Relaxed structures: KLaHf2O6

In KLaHf2O6, every Hf atom was replaced by Ti, Zr or Sn. Each began in the structure of KLaHf2O6, and the atoms and the lattice relaxed within its symmetry.

KLaTi2O6 (P4/mmm), held on the lattice of KLaHf2O6, relaxed in PBE:
{"group": "P4/mmm", "cell": {"a": 4.122, "c": 8.324}, "sites": [["K", "1b", 0, 0, 0.5], ["La", "1a", 0, 0, 0], ["O", "1c", 0.5, 0.5, 0], ["O", "1d", 0.5, 0.5, 0.5], ["O", "4i", 0, 0.5, 0.2243], ["Ti", "2h", 0.5, 0.5, 0.2525]]}
